Relaxed structures: Sn4Se5S3

Sheets with different numbers of (001) layers were taken from layered Sn4Se5S3, stacked as in the bulk. Indices refer to the conventional cell of the ordered crystal (Cm). On the hexagonal axes of the simpler crystal in which S and Se aren't told apart, (001) is of the type {0001}. Each sheet stands free in vacuum, and its atoms and in-plane lattice relaxed.

Sn4Se5S3 (Cm), relaxed in r2SCAN+D3(BJ):
{"group": "Cm", "cell": {"a": 13.024, "b": 7.527, "c": 6.148, "beta": 90.35}, "sites": [["S", "2a", 0.1654, 0, 0.766], ["S", "2a", 0.1657, 0.5, 0.7636], ["S", "2a", 0.3336, 0.5, 0.2303], ["Se", "2a", 0.3341, 0, 0.2549], ["Se", "4b", 0.0843, 0.2512, 0.2577], ["Se", "4b", 0.4163, 0.251, 0.7389], ["Sn", "2a", 0.0001, 0, 0.0006], ["Sn", "2a", 0.001, 0.5, 0.9971], ["Sn", "4b", 0.2495, 0.2516, 0.9973]]}

Sn4Se5S3 (Cm), relaxed in r2SCAN+D3(BJ)-ATM:
{"group": "Cm", "cell": {"a": 13.035, "b": 7.533, "c": 6.198, "beta": 90.35}, "sites": [["S", "2a", 0.1655, 0, 0.7679], ["S", "2a", 0.1657, 0.5, 0.7657], ["S", "2a", 0.3337, 0.5, 0.2283], ["Se", "2a", 0.3341, 0, 0.253], ["Se", "4b", 0.0842, 0.2511, 0.2556], ["Se", "4b", 0.4163, 0.2508, 0.7408], ["Sn", "2a", 0.0001, 0, 0.0002], ["Sn", "2a", 0.001, 0.5, 0.9972], ["Sn", "4b", 0.2495, 0.2516, 0.9974]]}

A sheet of Sn4Se5S3 (Cm), 1 layer, relaxed in r2SCAN+D3(BJ):
12
Lattice="7.5169 0 0 -3.7523 6.5133 0 0 0 16.229" pbc="T T F"
Se 3.762 2.168 6.512
Se -1.871 5.428 6.512
S -0.001 2.173 6.689
S 1.879 5.431 6.679
Sn -1.876 3.256 8.112
Sn 1.883 3.268 8.114
Sn 0.016 6.507 8.109
Sn 3.755 6.507 8.114
S 3.766 4.34 9.536
Se 1.887 1.082 9.702
Se 5.633 1.085 9.71
Se 0.002 4.348 9.71

A sheet of Sn4Se5S3 (Cm), 1 layer, relaxed in r2SCAN+D3(BJ)-ATM:
12
Lattice="7.5193 0.0001 0 -3.7535 6.5155 0 0 0 16.229" pbc="T T F"
Se 3.763 2.169 6.513
Se -1.871 5.43 6.513
S -0.001 2.174 6.69
S 1.88 5.433 6.68
Sn -1.876 3.257 8.112
Sn 1.884 3.27 8.114
Sn 0.017 6.51 8.11
Sn 3.756 6.509 8.114
S 3.767 4.342 9.535
Se 1.888 1.082 9.701
Se 5.635 1.086 9.71
Se 0.002 4.349 9.71

A sheet of Sn4Se5S3 (Cm), 2 layers, relaxed in r2SCAN+D3(BJ):
24
Lattice="7.5217 -0.0002 0 -3.7549 6.5174 0 0 0 22.1786" pbc="T T F"
Se 3.766 2.17 6.417
Se -1.872 5.429 6.417
S -0.006 2.177 6.588
S 1.877 5.436 6.578
Sn -1.878 3.259 8.02
Sn 1.883 3.273 8.008
Sn 0.015 6.512 8.015
Sn 3.754 6.511 8.008
S 3.763 4.346 9.437
Se 1.879 1.088 9.594
Se 5.64 1.082 9.61
Se 0.006 4.348 9.61
Se 3.74 2.193 12.566
Se -1.905 5.44 12.566
S -0.027 2.189 12.74
S 1.857 5.447 12.724
Sn 3.745 0.009 14.15
Sn 7.485 0.008 14.163
Sn 1.858 3.287 14.163
Sn 5.619 3.273 14.168
S 3.739 4.36 15.588
Se 1.863 1.097 15.747
Se 5.609 1.096 15.757
Se -0.022 4.368 15.757

A sheet of Sn4Se5S3 (Cm), 2 layers, relaxed in r2SCAN+D3(BJ)-ATM:
24
Lattice="7.5257 0 0 -3.7568 6.5209 0 0 0 22.1786" pbc="T T F"
Se 3.769 2.171 6.392
Se -1.872 5.432 6.392
S -0.005 2.178 6.564
S 1.88 5.438 6.554
Sn -1.877 3.26 7.994
Sn 1.885 3.274 7.984
Sn 0.017 6.515 7.989
Sn 3.758 6.514 7.984
S 3.767 4.347 9.412
Se 1.882 1.087 9.57
Se 5.644 1.083 9.585
Se 0.007 4.351 9.585
Se 3.741 2.193 12.59
Se -1.905 5.445 12.59
S -0.028 2.191 12.764
S 1.856 5.451 12.75
Sn 3.746 0.01 14.177
Sn 7.488 0.009 14.188
Sn 1.858 3.289 14.188
Sn 5.621 3.276 14.192
S 3.74 4.363 15.612
Se 1.863 1.098 15.772
Se 5.611 1.099 15.782
Se -0.023 4.371 15.782

A sheet of Sn4Se5S3 (Cm), 3 layers, relaxed in r2SCAN+D3(BJ):
36
Lattice="7.5224 -0.0002 0 -3.7552 6.518 0 0 0 28.1282" pbc="T T F"
Se 3.769 2.169 6.31
Se -1.87 5.429 6.31
S -0.004 2.176 6.481
S 1.88 5.435 6.471
Sn -1.875 3.258 7.913
Sn 1.885 3.272 7.902
Sn 0.018 6.511 7.907
Sn 3.757 6.511 7.902
S 3.766 4.345 9.331
Se 1.882 1.086 9.488
Se 5.642 1.081 9.504
Se 0.008 4.348 9.504
Se 3.742 2.193 12.469
Se -1.904 5.439 12.469
S -0.032 2.192 12.637
S 1.854 5.45 12.622
Sn 3.744 0.01 14.056
Sn 7.482 0.008 14.058
Sn 1.856 3.289 14.058
Sn 5.618 3.274 14.077
S 3.734 4.363 15.49
Se 1.854 1.102 15.641
Se 5.613 1.094 15.658
Se -0.018 4.368 15.658
Se 3.711 2.209 18.622
Se -1.933 5.458 18.622
S -0.056 2.206 18.795
S 1.828 5.465 18.781
Sn 3.716 0.026 20.208
Sn 7.456 0.025 20.219
Sn 1.829 3.304 20.219
Sn 5.59 3.291 20.225
S 3.71 4.377 21.644
Se 1.834 1.114 21.803
Se 5.58 1.114 21.814
Se -0.052 4.386 21.814

A sheet of Sn4Se5S3 (Cm), 3 layers, relaxed in PBE+D3(BJ):
36
Lattice="7.5439 0.0002 0 -3.7657 6.5369 0 0 0 28.1282" pbc="T T F"
Se 3.782 2.175 6.478
Se -1.873 5.443 6.478
S -0.008 2.185 6.649
S 1.881 5.453 6.638
Sn -1.882 3.268 8.107
Sn 1.889 3.282 8.083
Sn 0.016 6.531 8.099
Sn 3.766 6.53 8.083
S 3.773 4.36 9.535
Se 1.881 1.093 9.696
Se 5.661 1.083 9.714
Se 0.011 4.36 9.714
Se 3.757 2.203 12.449
Se -1.91 5.45 12.449
S -0.035 2.2 12.62
S 1.86 5.466 12.602
Sn 3.753 0.011 14.052
Sn 7.504 0.009 14.054
Sn 1.862 3.299 14.054
Sn 5.635 3.284 14.087
S 3.741 4.379 15.509
Se 1.857 1.107 15.659
Se 5.629 1.092 15.679
Se -0.013 4.383 15.679
Se 3.724 2.22 18.412
Se -1.941 5.47 18.412
S -0.055 2.212 18.592
S 1.838 5.479 18.575
Sn 3.727 0.026 20.011
Sn 7.479 0.024 20.034
Sn 1.836 3.312 20.034
Sn 5.607 3.3 20.042
S 3.721 4.39 21.478
Se 1.844 1.114 21.636
Se 5.594 1.114 21.646
Se -0.049 4.402 21.646

A sheet of Sn4Se5S3 (Cm), 3 layers, relaxed in r2SCAN+D3(BJ)-ATM:
36
Lattice="7.5291 0 0 -3.7584 6.5239 0 0 0 28.1282" pbc="T T F"
Se 3.773 2.171 6.276
Se -1.871 5.433 6.276
S -0.003 2.177 6.448
S 1.883 5.439 6.437
Sn -1.876 3.26 7.878
Sn 1.887 3.274 7.867
Sn 0.019 6.517 7.872
Sn 3.761 6.516 7.867
S 3.77 4.348 9.295
Se 1.885 1.086 9.453
Se 5.648 1.082 9.468
Se 0.009 4.352 9.468
Se 3.745 2.194 12.469
Se -1.905 5.445 12.469
S -0.032 2.194 12.638
S 1.856 5.455 12.623
Sn 3.747 0.01 14.056
Sn 7.489 0.009 14.058
Sn 1.858 3.292 14.058
Sn 5.623 3.277 14.075
S 3.738 4.367 15.489
Se 1.857 1.103 15.641
Se 5.617 1.096 15.658
Se -0.018 4.371 15.658
Se 3.713 2.211 18.657
Se -1.935 5.465 18.657
S -0.057 2.209 18.831
S 1.828 5.471 18.817
Sn 3.718 0.027 20.244
Sn 7.462 0.026 20.254
Sn 1.83 3.307 20.254
Sn 5.594 3.294 20.259
S 3.713 4.382 21.677
Se 1.835 1.115 21.838
Se 5.585 1.116 21.848
Se -0.053 4.39 21.848
